Relaxed structures: In8P5As3

The amount of Ga in In8P5As3 was varied, by putting it in place of one In atom (site 4 of 6) in cells of 32 and 16 atoms. In each cell the atoms and the lattice relaxed.

In8P5As3 (Cm), relaxed in PBEsol:
{"group": "Cm", "cell": {"a": 11.907, "b": 8.42, "c": 10.313, "beta": 125.26}, "sites": [["As", "2a", 0.373, 0.5, 0.4966], ["As", "4b", 0.2505, 0.2496, 0.7517], ["In", "2a", 0.1176, 0.5, 0.2427], ["In", "2a", 0.1236, 0, 0.2513], ["In", "2a", 0.3803, 0, 0.7486], ["In", "2a", 0.383, 0.5, 0.7579], ["In", "4b", 0.25, 0.2501, 0.006], ["In", "4b", 0.4978, 0.2449, 0.4937], ["P", "2a", 0.1253, 0.5, 0.0004], ["P", "2a", 0.1289, 0, 0.0073], ["P", "2a", 0.3731, 0, 0.4963], ["P", "4b", 0.4993, 0.2502, 0.248]]}

Ga substituting for In (site 4 of 6) in In8P5As3 (Cm), 6.25% Ga, relaxed in HSE06:
32
Lattice="0 -8.4154 0 -0.001 4.2077 8.4186 -11.8843 0 0.0014" pbc="T T T"
In -8.977 -6.327 0.067
In -2.976 -6.334 0.071
P -4.416 -4.208 0.082
In -8.977 -2.088 0.067
In -2.976 -2.081 0.071
P -10.478 0 0.172
In -0.038 -4.208 2.047
In -5.99 0 2.045
P -1.395 -6.412 2.089
P -7.428 -6.307 2.089
In -5.958 -4.208 2.118
P -7.428 -2.109 2.089
P -1.395 -2.004 2.089
Ga -0.017 0 2.111
In -2.931 -6.293 4.137
In -2.931 -2.122 4.137
In -8.932 -2.043 4.142
P -10.483 0 4.067
In -8.932 2.043 4.142
As -10.41 -4.208 4.207
P -4.418 -4.208 4.159
As -4.472 0 4.193
In -5.874 -4.208 6.274
As -7.458 -2.107 6.328
As -1.491 -2.1 6.328
In -11.819 0 6.264
As -7.458 2.107 6.328
As -1.491 2.1 6.328
In -11.842 -4.208 6.419
In -5.897 0 6.41
P -4.466 -4.208 8.414
P -10.408 0 8.401

Ga substituting for In (site 4 of 6) in In8P5As3 (Cm), 6.25% Ga, relaxed in PBEsol:
32
Lattice="0 -8.3847 0 -0.0011 4.1923 8.386 -11.8327 0 0.0015" pbc="T T T"
In -8.94 -6.306 0.068
In -2.963 -6.313 0.074
P -4.393 -4.192 0.087
In -8.94 -2.079 0.068
In -2.963 -2.072 0.074
P -10.435 0 0.179
In -0.039 -4.192 2.037
In -5.964 0 2.035
P -1.384 -6.392 2.08
P -7.394 -6.283 2.08
In -5.933 -4.192 2.111
P -7.394 -2.102 2.08
P -1.384 -1.992 2.08
Ga -0.018 0 2.104
P -10.442 0 4.046
In -2.917 -6.271 4.117
P -4.395 -4.192 4.14
In -2.917 -2.113 4.117
In -8.895 -2.033 4.124
In -8.895 2.033 4.124
As -10.365 -4.192 4.192
As -4.456 0 4.178
In -5.846 -4.192 6.245
In -11.766 0 6.238
As -7.428 -2.1 6.304
As -1.486 -2.092 6.303
As -7.428 2.1 6.304
As -1.486 2.092 6.303
In -11.789 -4.192 6.399
In -5.871 0 6.393
P -4.447 -4.192 8.379
P -10.362 0 8.367

Ga substituting for In (site 4 of 6) in In8P5As3 (Cm), 6.25% Ga, relaxed in r2SCAN:
32
Lattice="0 -8.4196 0 -0.0011 4.2098 8.4225 -11.8879 0 0.0015" pbc="T T T"
In -8.981 -6.332 0.067
In -2.975 -6.339 0.072
P -4.415 -4.21 0.083
In -8.981 -2.088 0.067
In -2.975 -2.081 0.072
P -10.485 0 0.178
In -0.037 -4.21 2.049
In -5.991 0 2.047
P -1.391 -6.421 2.09
P -7.43 -6.309 2.09
In -5.959 -4.21 2.119
P -7.43 -2.11 2.09
P -1.391 -1.998 2.09
Ga -0.016 0 2.112
In -2.931 -6.299 4.138
In -2.931 -2.12 4.138
In -8.937 -2.044 4.144
P -10.491 0 4.063
In -8.937 2.044 4.144
As -10.413 -4.21 4.211
P -4.416 -4.21 4.16
As -4.475 0 4.196
In -5.877 -4.21 6.274
As -7.462 -2.108 6.331
As -1.492 -2.101 6.33
In -11.824 0 6.265
As -7.462 2.108 6.331
As -1.492 2.101 6.33
In -11.847 -4.21 6.423
In -5.9 0 6.415
P -4.468 -4.21 8.416
P -10.411 0 8.403

Ga substituting for In (site 4 of 6) in In8P5As3 (Cm), 12.5% Ga, relaxed in HSE06:
16
Lattice="5.9112 -4.1851 -0.0015 5.9112 4.1851 -0.0015 -0.0021 4.1851 8.3848" pbc="T T T"
In 2.922 2.099 0.086
In 8.833 2.086 0.085
P 1.437 0 0.191
In 5.868 0 2.036
P 10.432 1.989 2.078
P 4.521 2.196 2.079
Ga 5.905 4.185 2.103
P 7.343 4.185 4.028
In 2.966 2.057 4.101
In 8.877 2.128 4.1
As 7.364 0 4.197
In 5.975 4.185 6.207
As 4.4 2.096 6.301
As 10.311 2.089 6.299
In 5.951 0 6.422
P 7.369 4.185 8.356

Ga substituting for In (site 4 of 6) in In8P5As3 (Cm), 12.5% Ga, relaxed in PBEsol:
16
Lattice="5.8873 -4.1685 -0.0016 5.8873 4.1685 -0.0016 -0.0023 4.1685 8.3518" pbc="T T T"
In 2.91 2.091 0.089
In 8.797 2.077 0.088
P 1.432 0 0.2
In 5.842 0 2.026
P 10.395 1.976 2.068
P 4.508 2.192 2.07
Ga 5.88 4.168 2.095
P 7.313 4.168 4.005
In 2.954 2.048 4.081
In 8.842 2.121 4.079
As 7.331 0 4.183
In 5.953 4.168 6.176
As 4.38 2.088 6.276
As 10.267 2.08 6.274
In 5.928 0 6.405
P 7.337 4.168 8.32

Ga substituting for In (site 4 of 6) in In8P5As3 (Cm), 12.5% Ga, relaxed in r2SCAN:
16
Lattice="5.9115 -4.1861 -0.0016 5.9115 4.1861 -0.0016 -0.0022 4.1861 8.3878" pbc="T T T"
In 2.923 2.1 0.088
In 8.835 2.086 0.086
P 1.436 0 0.198
In 5.868 0 2.038
P 10.438 1.983 2.079
P 4.526 2.203 2.08
Ga 5.907 4.186 2.103
P 7.342 4.186 4.022
In 2.966 2.059 4.101
In 8.878 2.128 4.1
As 7.362 0 4.201
In 5.974 4.186 6.204
As 4.398 2.097 6.303
As 10.309 2.09 6.301
In 5.95 0 6.428
P 7.368 4.186 8.356
